Relaxed structures: NiAl

In NiAl, a fraction x of the Ni atoms was replaced by Co. Every composition used one cell of 6 atoms with 3 of these sites, and the atoms and the lattice relaxed.

CoNi2Al3 (P-3m1), relaxed in PBE (VASP):
{"group": "P-3m1", "cell": {"a": 4.073, "c": 4.995}, "sites": [["Al", "1b", 0, 0, 0.5], ["Al", "2d", "1/3", "2/3", 0.165], ["Co", "1a", 0, 0, 0], ["Ni", "2d", "1/3", "2/3", 0.6708]]}

CoAl (R-3m), relaxed in LDA (SIESTA):
{"group": "R-3m", "cell": {"a": 3.95, "c": 4.839}, "sites": [["Al", "3b", 0, 0, 0.5], ["Co", "3a", 0, 0, 0]]}
